Relaxed structures: La2C2N4O

In La2C2N4O, every La atom was replaced by Sc or Lu. Each began in the structure of La2C2N4O, and the atoms and the lattice relaxed within its symmetry.

La2C2N4O (C2/c), relaxed in r2SCAN (VASP):
{"group": "C2/c", "cell": {"a": 13.523, "b": 6.254, "c": 6.103, "beta": 104.68}, "sites": [["C", "8f", 0.1527, 0.2737, 0.6114], ["La", "8f", 0.1006, 0.2146, 0.0751], ["N", "8f", 0.0922, 0.3825, 0.4698], ["N", "8f", 0.2086, 0.158, 0.7527], ["O", "4e", 0, 0.026, 0.75]]}

La2C2N4O (C2/c), relaxed in PBEsol (VASP):
{"group": "C2/c", "cell": {"a": 13.374, "b": 6.191, "c": 6.054, "beta": 104.34}, "sites": [["C", "8f", 0.1527, 0.2722, 0.612], ["La", "8f", 0.1006, 0.2152, 0.0749], ["N", "8f", 0.0914, 0.3818, 0.4686], ["N", "8f", 0.2093, 0.1557, 0.7554], ["O", "4e", 0, 0.0268, 0.75]]}

Sc2C2N4O (C2/c), relaxed in PBEsol (VASP):
{"group": "C2/c", "cell": {"a": 12.145, "b": 5.512, "c": 5.498, "beta": 102.85}, "sites": [["C", "8f", 0.1545, 0.2794, 0.1091], ["N", "8f", 0.0919, 0.3976, 0.9429], ["N", "8f", 0.2109, 0.1529, 0.2744], ["O", "4e", 0, 0.033, 0.25], ["Sc", "8f", 0.097, 0.2122, 0.5743]]}

Lu2C2N4O (C2/c), relaxed in PBEsol (VASP):
{"group": "C2/c", "cell": {"a": 12.503, "b": 5.723, "c": 5.714, "beta": 103.57}, "sites": [["C", "8f", 0.1541, 0.2783, 0.609], ["Lu", "8f", 0.0991, 0.2131, 0.0754], ["N", "8f", 0.092, 0.3931, 0.45], ["N", "8f", 0.2107, 0.1556, 0.7674], ["O", "4e", 0, 0.0329, 0.75]]}

Lu2C2N4O (C2/c), held on the lattice of La2C2N4O, relaxed in r2SCAN (VASP):
{"group": "C2/c", "cell": {"a": 13.524, "b": 6.254, "c": 6.104, "beta": 104.68}, "sites": [["C", "8f", 0.1768, 0.3585, 0.6095], ["Lu", "8f", 0.0756, 0.2316, 0.074], ["N", "8f", 0.092, 0.3933, 0.466], ["N", "8f", 0.244, 0.1634, 0.2491], ["O", "4e", 0, 0.0304, 0.75]]}

Lu2C2N4O (C2/c), held on the lattice of La2C2N4O, relaxed in PBEsol (VASP):
{"group": "C2/c", "cell": {"a": 13.374, "b": 6.193, "c": 6.052, "beta": 104.33}, "sites": [["C", "8f", 0.1767, 0.3572, 0.6079], ["Lu", "8f", 0.0753, 0.2325, 0.0717], ["N", "8f", 0.0915, 0.3935, 0.4623], ["N", "8f", 0.2437, 0.1663, 0.2482], ["O", "4e", 0, 0.0316, 0.75]]}
